Relaxed structures: YIn6GaN8

One point defect at a time was put into YIn6GaN8: N vacancy (next to 3 In and 1 Y); Y-on-In antisite (site 2 of 3); Li interstitial. The perfect cell has 32 atoms. Its lattice was held, and the atoms relaxed.

A neutral N vacancy (next to 3 In and 1 Y) in YIn6GaN8 (P-42m), 32-atom cell, spin-polarized, relaxed in r2SCAN:
31
Lattice="-4.9655 4.9655 0 -4.9655 -4.9655 0 0 4.9655 9.9284" pbc="T T T"
Y -4.985 0.019 0.007
In -2.522 2.522 0.083
Y -4.92 4.92 0.06
N -3.705 -1.26 1.325
N -6.267 1.301 1.324
N -1.255 1.255 1.294
In -7.457 -0.055 2.522
In -4.911 2.491 2.522
In -4.954 -2.489 2.592
In -2.477 -0.011 2.592
N -6.13 -1.163 3.841
N -8.766 1.116 3.829
N -3.802 1.165 3.841
N -6.082 3.8 3.829
Ga -4.969 0.004 4.944
In -7.428 2.463 4.929
In -2.49 2.49 4.98
Ga -4.958 4.958 4.973
N -8.768 3.803 6.036
N -6.117 1.151 6.067
N -3.814 3.814 6.113
N -6.121 6.121 6.084
In -7.466 4.959 7.329
In -4.959 7.466 7.329
In -4.991 2.478 7.357
In -2.478 4.991 7.357
N -3.725 1.251 8.632
N -6.277 3.691 8.626
N -1.251 3.725 8.632
N -3.691 6.277 8.626
In -2.503 2.503 9.925

A neutral N vacancy (next to 3 In and 1 Y) in YIn6GaN8 (P-42m), 32-atom cell, spin-polarized, relaxed in PBEsol:
31
Lattice="-4.9509 4.9509 0 -4.9509 -4.9509 0 0 4.9509 9.9058" pbc="T T T"
Y -4.97 0.019 0.005
In -2.513 2.513 0.074
Y -4.9 4.9 0.057
N -3.698 -1.253 1.315
N -1.247 1.247 1.278
N -6.246 1.295 1.319
In -7.436 -0.052 2.532
In -4.899 2.485 2.532
In -4.94 -2.485 2.574
In -2.466 -0.011 2.574
N -6.111 -1.165 3.826
N -8.743 1.118 3.818
N -3.786 1.16 3.826
N -6.069 3.792 3.818
Ga -4.953 0.002 4.932
In -7.41 2.459 4.921
In -2.481 2.481 4.969
Ga -4.946 4.946 4.965
N -8.743 3.792 6.026
N -6.1 1.149 6.053
N -3.801 3.801 6.099
N -6.105 6.105 6.076
In -4.975 2.471 7.342
In -7.446 4.945 7.318
In -2.471 4.975 7.342
In -4.945 7.446 7.318
N -3.72 1.243 8.619
N -6.253 3.686 8.61
N -1.243 3.72 8.619
N -3.686 6.253 8.61
In -2.498 2.498 9.9

A neutral Y-on-In antisite (site 2 of 3) in YIn6GaN8 (P-42m), 32-atom cell, relaxed in r2SCAN:
{"group": "I-4m2", "cell": {"a": 7.022, "c": 19.857}, "sites": [["Ga", "2a", 0, 0, 0], ["Ga", "2b", 0, 0, 0.5], ["In", "2d", 0, 0.5, 0.75], ["In", "4f", 0, 0.5, 0.0016], ["In", "16j", 0.2476, 0.2514, 0.6185], ["N", "8i", 0, 0.2314, 0.0563], ["N", "8i", 0, 0.2347, 0.5545], ["N", "8i", 0, 0.2511, 0.3188], ["N", "8i", 0, 0.257, 0.8166], ["Y", "2c", 0, 0.5, 0.25], ["Y", "4e", 0, 0, 0.2509]]}

A neutral Y-on-In antisite (site 2 of 3) in YIn6GaN8 (P-42m), 32-atom cell, relaxed in PBEsol:
{"group": "I-4m2", "cell": {"a": 7.002, "c": 19.812}, "sites": [["Ga", "2a", 0, 0, 0], ["Ga", "2b", 0, 0, 0.5], ["In", "2d", 0, 0.5, 0.75], ["In", "4f", 0, 0.5, 0.0015], ["In", "16j", 0.2477, 0.2512, 0.6189], ["N", "8i", 0, 0.2317, 0.0565], ["N", "8i", 0, 0.2349, 0.5547], ["N", "8i", 0, 0.251, 0.3183], ["N", "8i", 0, 0.2564, 0.8164], ["Y", "2c", 0, 0.5, 0.25], ["Y", "4e", 0, 0, 0.2508]]}

A neutral Li interstitial in YIn6GaN8 (P-42m), 32-atom cell, relaxed in r2SCAN:
33
Lattice="-4.9655 4.9655 0 -4.9655 -4.9655 0 0 4.9655 9.9284" pbc="T T T"
Y -4.965 0 0.058
N -1.3 1.3 1.229
N -3.665 3.665 1.229
N -3.676 -1.289 1.295
N -6.255 1.289 1.295
In -4.986 -2.488 2.522
In -7.453 -0.02 2.522
In -2.478 0.02 2.522
In -4.945 2.488 2.522
N -6.137 -1.171 3.795
N -8.778 1.153 3.759
N -3.794 1.171 3.795
N -6.119 3.812 3.759
Ga -4.965 0 4.847
Ga -4.965 4.965 4.804
In -7.448 2.483 4.864
In -2.483 2.483 4.931
N -6.115 1.149 5.956
N -8.782 3.816 5.956
N -3.843 3.842 6.049
N -6.089 6.088 6.049
In -4.961 2.385 7.261
In -7.546 4.97 7.261
Li -4.965 4.965 7.267
In -2.385 4.961 7.261
In -4.97 7.546 7.261
N -6.175 3.756 8.48
N -3.756 6.175 8.48
N -3.699 1.266 8.571
N -1.266 3.699 8.571
In -7.448 2.483 9.789
Y -4.965 0 9.906
In -2.483 2.483 9.883

A neutral Li interstitial in YIn6GaN8 (P-42m), 32-atom cell, relaxed in PBEsol:
33
Lattice="-4.9509 4.9509 0 -4.9509 -4.9509 0 0 4.9509 9.9058" pbc="T T T"
Y -4.951 0 0.059
N -1.293 1.293 1.222
N -3.658 3.658 1.222
N -3.668 -1.283 1.288
N -6.234 1.283 1.288
In -4.971 -2.48 2.511
In -7.431 -0.021 2.511
In -2.47 0.021 2.511
In -4.93 2.48 2.511
N -8.75 1.152 3.747
N -6.103 3.799 3.747
N -6.12 -1.169 3.783
N -3.782 1.169 3.783
Ga -4.951 0 4.835
Ga -4.951 4.951 4.792
In -7.426 2.475 4.853
In -2.475 2.475 4.919
N -6.098 1.147 5.945
N -8.754 3.804 5.945
N -3.828 3.828 6.035
N -6.073 6.073 6.035
In -4.947 2.378 7.249
In -2.378 4.947 7.249
In -7.524 4.955 7.249
In -4.955 7.524 7.249
Li -4.951 4.951 7.252
N -6.154 3.748 8.469
N -3.748 6.154 8.469
N -3.691 1.26 8.557
N -1.26 3.691 8.557
In -7.426 2.475 9.767
Y -4.951 0 9.882
In -2.475 2.475 9.861
